Relaxed structures: Mo6PtAg

In Mo6PtAg, every Ag atom was replaced by Cu, Rh or Ir. Each began in the structure of Mo6PtAg, and the atoms and the lattice relaxed within its symmetry.

Mo6PtCu (Pm-3), relaxed in BEEF-vdW (VASP):
{"group": "Pm-3", "cell": {"a": 4.977}, "sites": [["Cu", "1a", 0, 0, 0], ["Mo", "6f", 0, 0.5, 0.2452], ["Pt", "1b", 0.5, 0.5, 0.5]]}

Mo6PtRh (Pm-3), relaxed in BEEF-vdW (VASP):
{"group": "Pm-3", "cell": {"a": 5.007}, "sites": [["Mo", "6f", 0, 0.5, 0.248], ["Pt", "1b", 0.5, 0.5, 0.5], ["Rh", "1a", 0, 0, 0]]}

Mo6PtRh (Pm-3), relaxed in r2SCAN (our DFT code):
{"group": "Pm-3", "cell": {"a": 4.97}, "sites": [["Mo", "6f", 0, 0.5, 0.2478], ["Pt", "1b", 0.5, 0.5, 0.5], ["Rh", "1a", 0, 0, 0]]}

Mo6PtIr (Pm-3), relaxed in BEEF-vdW (VASP):
{"group": "Pm-3", "cell": {"a": 5.012}, "sites": [["Ir", "1a", 0, 0, 0], ["Mo", "6f", 0, 0.5, 0.2484], ["Pt", "1b", 0.5, 0.5, 0.5]]}
